Trigonal LaYGa2O6 from first principles

LaYGa2O6 was modelled from LaYSc2O6 (P3m1; itself made from La2O3 by substitution) by replacing Sc by Ga.

How was it computed?
Structure relaxed by PBEsol in the program VASP. Also run on that structure: the hybrid HSE06 (VASP). Relaxed separately: the machine-learned potential MACE-MPA-0.

Computing times, on virtual CPUs of a shared Intel Xeon server
Method | k-points | One run
PBEsol (VASP) | 8×8×2 | 82 s on 1 CPU
HSE06 (VASP) | 5×5×1 | 5 min on 4 CPUs
MACE-MPA-0 | n/a | under 1 s on 1 CPU
One run is the wall time to compute the 10-atom cell from scratch, at fixed geometry with those k-points, plus any analysis of its bands, orbitals and charges, which differs between methods.

A machine-learned potential finds that this structure, once disturbed, distorts and gains at least 218 meV per atom.

Where are the atoms?
The crystal is trigonal (P3m1). Its primitive cell in extended XYZ format, in Å:
10
Lattice="3.5436 0 0 -1.7718 3.0688 0 0 0 11.2148" pbc="T T T"
O 0 0 2.082
O 1.772 1.023 3.802
O 0 2.046 10.895
O 0 0 7.561
O 1.772 1.023 9.169
O 0 2.046 5.88
Ga 0 0 9.541
Ga 1.772 1.023 7.131
Y 0 0 4.431
La 1.772 1.023 1.189

La has 7 O at 2.23 to 2.61 Å; Y has 7 O at 2.14 to 2.51 Å; Ga has 7 O at 1.98 to 2.45 Å.

What does the calculation predict?
Property | PBEsol | HSE06 | MACE-MPA-0
Band gap (eV) | 1.22 | 2.47 | n/a
Formation energy (eV/atom) | −2.440 | n/a | −2.483
Volume per atom (Å³) | 12.20 | n/a | 12.62
Harmonic-mean electron mass (m_e) | 0.320 | n/a | n/a

In PBEsol the gap is indirect; the valence edge is mainly O p; the conduction edge is mainly Ga s and O p.

What is known of its stability?
At 0 K, MACE-MPA-0 finds it unstable, with imaginary vibration at the zone centre (down to 29i cm⁻¹).